Relaxed structures: CoFe

In CoFe, every Fe atom was replaced by Al, Ti or Pt. Each began in the structure of CoFe, and the atoms and the lattice relaxed within its symmetry.

CoPt (Pm-3m), held on the lattice of CoFe, spin-polarized, relaxed in PBEsol (GPAW):
{"group": "Pm-3m", "cell": {"a": 2.81}, "sites": [["Co", "1b", 0.5, 0.5, 0.5], ["Pt", "1a", 0, 0, 0]]}
